Relaxed structures: ScPd2Ga

In ScPd2Ga, every Pd atom was replaced by Cu, Ag or Pt. Each began in the structure of ScPd2Ga, and the atoms and the lattice relaxed within its symmetry.

ScPd2Ga (P4/mmm), relaxed in PBEsol (our DFT code):
{"group": "P4/mmm", "cell": {"a": 3.269, "c": 5.927}, "sites": [["Ga", "1b", 0, 0, 0.5], ["Pd", "2h", 0.5, 0.5, 0.2645], ["Sc", "1a", 0, 0, 0]]}

ScPd2Ga (P4/mmm), relaxed in optB88-vdW (VASP):
{"group": "P4/mmm", "cell": {"a": 3.32, "c": 5.98}, "sites": [["Ga", "1b", 0, 0, 0.5], ["Pd", "2h", 0.5, 0.5, 0.2617], ["Sc", "1a", 0, 0, 0]]}

ScPd2Ga (P4/mmm), relaxed in SCAN (VASP):
{"group": "P4/mmm", "cell": {"a": 3.286, "c": 5.934}, "sites": [["Ga", "1b", 0, 0, 0.5], ["Pd", "2h", 0.5, 0.5, 0.2655], ["Sc", "1a", 0, 0, 0]]}

ScPd2Ga (P4/mmm), relaxed in TM (VASP):
{"group": "P4/mmm", "cell": {"a": 3.275, "c": 5.975}, "sites": [["Ga", "1b", 0, 0, 0.5], ["Pd", "2h", 0.5, 0.5, 0.2662], ["Sc", "1a", 0, 0, 0]]}

ScPd2Ga (P4/mmm), relaxed in HSE06 (our DFT code):
{"group": "P4/mmm", "cell": {"a": 3.296, "c": 5.99}, "sites": [["Ga", "1b", 0, 0, 0.5], ["Pd", "2h", 0.5, 0.5, 0.2652], ["Sc", "1a", 0, 0, 0]]}

ScPd2Ga (P4/mmm), relaxed in HSE12 (our DFT code):
{"group": "P4/mmm", "cell": {"a": 3.291, "c": 5.99}, "sites": [["Ga", "1b", 0, 0, 0.5], ["Pd", "2h", 0.5, 0.5, 0.2654], ["Sc", "1a", 0, 0, 0]]}

ScPd2Ga (P4/mmm), relaxed in rev-vdW-DF2 (CP2K):
{"group": "P4/mmm", "cell": {"a": 3.31, "c": 5.968}, "sites": [["Ga", "1b", 0, 0, 0.5], ["Pd", "2h", 0.5, 0.5, 0.2616], ["Sc", "1a", 0, 0, 0]]}

ScCu2Ga (P4/mmm), relaxed in PBEsol (our DFT code):
{"group": "P4/mmm", "cell": {"a": 3.162, "c": 5.924}, "sites": [["Cu", "2h", 0.5, 0.5, 0.2678], ["Ga", "1b", 0, 0, 0.5], ["Sc", "1a", 0, 0, 0]]}

ScCu2Ga (P4/mmm), relaxed in optB88-vdW (VASP):
{"group": "P4/mmm", "cell": {"a": 3.259, "c": 5.874}, "sites": [["Cu", "2h", 0.5, 0.5, 0.2587], ["Ga", "1b", 0, 0, 0.5], ["Sc", "1a", 0, 0, 0]]}

ScCu2Ga (P4/mmm), relaxed in SCAN (VASP):
{"group": "P4/mmm", "cell": {"a": 3.161, "c": 5.95}, "sites": [["Cu", "2h", 0.5, 0.5, 0.271], ["Ga", "1b", 0, 0, 0.5], ["Sc", "1a", 0, 0, 0]]}

ScCu2Ga (P4/mmm), relaxed in TM (VASP):
{"group": "P4/mmm", "cell": {"a": 3.133, "c": 6.023}, "sites": [["Cu", "2h", 0.5, 0.5, 0.2755], ["Ga", "1b", 0, 0, 0.5], ["Sc", "1a", 0, 0, 0]]}

ScCu2Ga (P4/mmm), relaxed in HSE06 (our DFT code):
{"group": "P4/mmm", "cell": {"a": 3.196, "c": 6.079}, "sites": [["Cu", "2h", 0.5, 0.5, 0.2676], ["Ga", "1b", 0, 0, 0.5], ["Sc", "1a", 0, 0, 0]]}

ScCu2Ga (P4/mmm), relaxed in HSE12 (our DFT code):
{"group": "P4/mmm", "cell": {"a": 3.194, "c": 6.076}, "sites": [["Cu", "2h", 0.5, 0.5, 0.2678], ["Ga", "1b", 0, 0, 0.5], ["Sc", "1a", 0, 0, 0]]}

ScCu2Ga (P4/mmm), relaxed in rev-vdW-DF2 (CP2K):
{"group": "P4/mmm", "cell": {"a": 3.257, "c": 5.88}, "sites": [["Cu", "2h", 0.5, 0.5, 0.2587], ["Ga", "1b", 0, 0, 0.5], ["Sc", "1a", 0, 0, 0]]}

ScAg2Ga (P4/mmm), relaxed in PBEsol (our DFT code):
{"group": "P4/mmm", "cell": {"a": 3.474, "c": 5.949}, "sites": [["Ag", "2h", 0.5, 0.5, 0.2504], ["Ga", "1b", 0, 0, 0.5], ["Sc", "1a", 0, 0, 0]]}

ScAg2Ga (P4/mmm), relaxed in optB88-vdW (VASP):
{"group": "P4/mmm", "cell": {"a": 3.547, "c": 5.982}, "sites": [["Ag", "2h", 0.5, 0.5, 0.2475], ["Ga", "1b", 0, 0, 0.5], ["Sc", "1a", 0, 0, 0]]}

ScAg2Ga (P4/mmm), relaxed in SCAN (VASP):
{"group": "P4/mmm", "cell": {"a": 3.5, "c": 5.959}, "sites": [["Ag", "2h", 0.5, 0.5, 0.2495], ["Ga", "1b", 0, 0, 0.5], ["Sc", "1a", 0, 0, 0]]}

ScAg2Ga (P4/mmm), relaxed in TM (VASP):
{"group": "P4/mmm", "cell": {"a": 3.47, "c": 5.991}, "sites": [["Ag", "2h", 0.5, 0.5, 0.2537], ["Ga", "1b", 0, 0, 0.5], ["Sc", "1a", 0, 0, 0]]}

ScAg2Ga (P4/mmm), relaxed in HSE06 (our DFT code):
{"group": "P4/mmm", "cell": {"a": 3.549, "c": 5.994}, "sites": [["Ag", "2h", 0.5, 0.5, 0.2499], ["Ga", "1b", 0, 0, 0.5], ["Sc", "1a", 0, 0, 0]]}

ScAg2Ga (P4/mmm), relaxed in HSE12 (our DFT code):
{"group": "P4/mmm", "cell": {"a": 3.548, "c": 5.988}, "sites": [["Ag", "2h", 0.5, 0.5, 0.2502], ["Ga", "1b", 0, 0, 0.5], ["Sc", "1a", 0, 0, 0]]}

ScAg2Ga (P4/mmm), relaxed in rev-vdW-DF2 (CP2K):
{"group": "P4/mmm", "cell": {"a": 3.54, "c": 6.003}, "sites": [["Ag", "2h", 0.5, 0.5, 0.2486], ["Ga", "1b", 0, 0, 0.5], ["Sc", "1a", 0, 0, 0]]}

ScPt2Ga (P4/mmm), unstable to distortion according to a learned potential, relaxed in optB88-vdW (VASP):
{"group": "P4/mmm", "cell": {"a": 3.401, "c": 5.744}, "sites": [["Ga", "1b", 0, 0, 0.5], ["Pt", "2h", 0.5, 0.5, 0.258], ["Sc", "1a", 0, 0, 0]]}

ScPt2Ga (P4/mmm), unstable to distortion according to a learned potential, relaxed in SCAN (VASP):
{"group": "P4/mmm", "cell": {"a": 3.352, "c": 5.647}, "sites": [["Ga", "1b", 0, 0, 0.5], ["Pt", "2h", 0.5, 0.5, 0.262], ["Sc", "1a", 0, 0, 0]]}

ScPt2Ga (P4/mmm), unstable to distortion according to a learned potential, relaxed in TM (VASP):
{"group": "P4/mmm", "cell": {"a": 3.352, "c": 5.715}, "sites": [["Ga", "1b", 0, 0, 0.5], ["Pt", "2h", 0.5, 0.5, 0.2609], ["Sc", "1a", 0, 0, 0]]}

ScPt2Ga (P4/mmm), unstable to distortion according to a learned potential, relaxed in HSE06 (our DFT code):
{"group": "P4/mmm", "cell": {"a": 3.362, "c": 5.739}, "sites": [["Ga", "1b", 0, 0, 0.5], ["Pt", "2h", 0.5, 0.5, 0.2606], ["Sc", "1a", 0, 0, 0]]}

ScPt2Ga (P4/mmm), unstable to distortion according to a learned potential, relaxed in HSE12 (our DFT code):
{"group": "P4/mmm", "cell": {"a": 3.356, "c": 5.739}, "sites": [["Ga", "1b", 0, 0, 0.5], ["Pt", "2h", 0.5, 0.5, 0.2608], ["Sc", "1a", 0, 0, 0]]}

ScPt2Ga (P4/mmm), unstable to distortion according to a learned potential, relaxed in rev-vdW-DF2 (CP2K):
{"group": "P4/mmm", "cell": {"a": 3.386, "c": 5.722}, "sites": [["Ga", "1b", 0, 0, 0.5], ["Pt", "2h", 0.5, 0.5, 0.2582], ["Sc", "1a", 0, 0, 0]]}

ScAg2Ga (P4/mmm), held on the lattice of ScPd2Ga, relaxed in r2SCAN (our DFT code):
{"group": "P4/mmm", "cell": {"a": 3.289, "c": 5.977}, "sites": [["Ag", "2h", 0.5, 0.5, 0.2561], ["Ga", "1b", 0, 0, 0.5], ["Sc", "1a", 0, 0, 0]]}

ScAg2Ga (P4/mmm), held on the lattice of ScPd2Ga, relaxed in PBEsol (our DFT code):
{"group": "P4/mmm", "cell": {"a": 3.268, "c": 5.928}, "sites": [["Ag", "2h", 0.5, 0.5, 0.2559], ["Ga", "1b", 0, 0, 0.5], ["Sc", "1a", 0, 0, 0]]}

ScAg2Ga (P4/mmm), held on the lattice of ScPd2Ga, relaxed in optB88-vdW (VASP):
{"group": "P4/mmm", "cell": {"a": 3.321, "c": 5.981}, "sites": [["Ag", "2h", 0.5, 0.5, 0.2531], ["Ga", "1b", 0, 0, 0.5], ["Sc", "1a", 0, 0, 0]]}

ScAg2Ga (P4/mmm), held on the lattice of ScPd2Ga, relaxed in SCAN (VASP):
{"group": "P4/mmm", "cell": {"a": 3.287, "c": 5.934}, "sites": [["Ag", "2h", 0.5, 0.5, 0.2552], ["Ga", "1b", 0, 0, 0.5], ["Sc", "1a", 0, 0, 0]]}

ScAg2Ga (P4/mmm), held on the lattice of ScPd2Ga, relaxed in TM (VASP):
{"group": "P4/mmm", "cell": {"a": 3.276, "c": 5.974}, "sites": [["Ag", "2h", 0.5, 0.5, 0.2586], ["Ga", "1b", 0, 0, 0.5], ["Sc", "1a", 0, 0, 0]]}

ScAg2Ga (P4/mmm), held on the lattice of ScPd2Ga, relaxed in HSE06 (our DFT code):
{"group": "P4/mmm", "cell": {"a": 3.296, "c": 5.991}, "sites": [["Ag", "2h", 0.5, 0.5, 0.2565], ["Ga", "1b", 0, 0, 0.5], ["Sc", "1a", 0, 0, 0]]}

ScAg2Ga (P4/mmm), held on the lattice of ScPd2Ga, relaxed in HSE12 (our DFT code):
{"group": "P4/mmm", "cell": {"a": 3.291, "c": 5.99}, "sites": [["Ag", "2h", 0.5, 0.5, 0.2569], ["Ga", "1b", 0, 0, 0.5], ["Sc", "1a", 0, 0, 0]]}

ScAg2Ga (P4/mmm), held on the lattice of ScPd2Ga, relaxed in rev-vdW-DF2 (CP2K):
{"group": "P4/mmm", "cell": {"a": 3.31, "c": 5.97}, "sites": [["Ag", "2h", 0.5, 0.5, 0.2534], ["Ga", "1b", 0, 0, 0.5], ["Sc", "1a", 0, 0, 0]]}
